Relaxed structures: GeSeO

In GeSeO, every Ge atom was replaced by Si, Ti or Sn. Each began in the structure of GeSeO, and the atoms and the lattice relaxed within its symmetry.

GeSeO (P31), relaxed in r2SCAN (VASP) (doubtful: two programs disagree under PBEsol):
{"group": "P3_1", "cell": {"a": 5.838, "c": 6.432}, "sites": [["Ge", "3a", 0.3801, 0.1554, 0.6529], ["O", "3a", 0.4809, 0.3443, 0.4213], ["Se", "3a", 0.0774, 0.706, 0.5924]]}

GeSeO (P31), relaxed in PBEsol (VASP) (doubtful: two programs disagree under PBEsol):
{"group": "P3_1", "cell": {"a": 5.795, "c": 6.415}, "sites": [["Ge", "3a", 0.047, 0.487, 0.6549], ["O", "3a", 0.1401, 0.6714, 0.4181], ["Se", "3a", 0.2835, 0.2531, 0.2604]]}

GeSeO (P31), relaxed in LDA (GPAW):
{"group": "P3_1", "cell": {"a": 5.699, "c": 6.357}, "sites": [["Ge", "3a", 0.0446, 0.4829, 0.6557], ["O", "3a", 0.1314, 0.6665, 0.4144], ["Se", "3a", 0.2794, 0.2576, 0.2632]]}

SiSeO (P31), relaxed in r2SCAN (VASP):
{"group": "P3_1", "cell": {"a": 5.741, "c": 6.14}, "sites": [["O", "3a", 0.1784, 0.6965, 0.4367], ["Se", "3a", 0.311, 0.2481, 0.2499], ["Si", "3a", 0.0576, 0.4985, 0.6467]]}

SiSeO (P31), relaxed in PBEsol (VASP):
{"group": "P3_1", "cell": {"a": 5.713, "c": 6.15}, "sites": [["O", "3a", 0.5058, 0.3601, 0.4342], ["Se", "3a", 0.0851, 0.7219, 0.585], ["Si", "3a", 0.3893, 0.1627, 0.6474]]}

TiSeO (P31), relaxed in r2SCAN (VASP):
{"group": "P3_1", "cell": {"a": 6.202, "c": 6.504}, "sites": [["O", "3a", 0.1581, 0.6919, 0.4309], ["Se", "3a", 0.3317, 0.2739, 0.2562], ["Ti", "3a", 0.0518, 0.4783, 0.6462]]}

TiSeO (P31), relaxed in PBEsol (VASP):
{"group": "P3_1", "cell": {"a": 6.144, "c": 6.426}, "sites": [["O", "3a", 0.1525, 0.6906, 0.4278], ["Se", "3a", 0.3307, 0.2791, 0.2607], ["Ti", "3a", 0.0508, 0.4749, 0.6449]]}

SnSeO (P31), relaxed in r2SCAN (VASP):
{"group": "P3_1", "cell": {"a": 6.17, "c": 6.919}, "sites": [["O", "3a", 0.125, 0.6665, 0.4145], ["Se", "3a", 0.2866, 0.2702, 0.264], ["Sn", "3a", 0.0377, 0.4726, 0.6549]]}

SnSeO (P31), relaxed in PBEsol (VASP):
{"group": "P3_1", "cell": {"a": 6.086, "c": 6.868}, "sites": [["O", "3a", 0.1129, 0.6571, 0.4099], ["Se", "3a", 0.272, 0.2686, 0.2658], ["Sn", "3a", 0.038, 0.4692, 0.6576]]}

SnSeO (P31), relaxed in LDA (GPAW):
{"group": "P3_1", "cell": {"a": 5.979, "c": 6.753}, "sites": [["O", "3a", 0.11, 0.6547, 0.409], ["Se", "3a", 0.0038, 0.7339, 0.9334], ["Sn", "3a", 0.0373, 0.4663, 0.6576]]}

TiSeO (P31), held on the lattice of GeSeO, relaxed in r2SCAN (VASP):
{"group": "P3_1", "cell": {"a": 5.838, "c": 6.432}, "sites": [["O", "3a", 0.1112, 0.6806, 0.4247], ["Se", "3a", 0.3291, 0.3086, 0.2706], ["Ti", "3a", 0.0539, 0.457, 0.638]]}

TiSeO (P31), held on the lattice of GeSeO, relaxed in PBEsol (VASP):
{"group": "P3_1", "cell": {"a": 5.795, "c": 6.415}, "sites": [["O", "3a", 0.4378, 0.3464, 0.4246], ["Se", "3a", 0.0197, 0.6829, 0.6062], ["Ti", "3a", 0.3891, 0.1211, 0.6358]]}
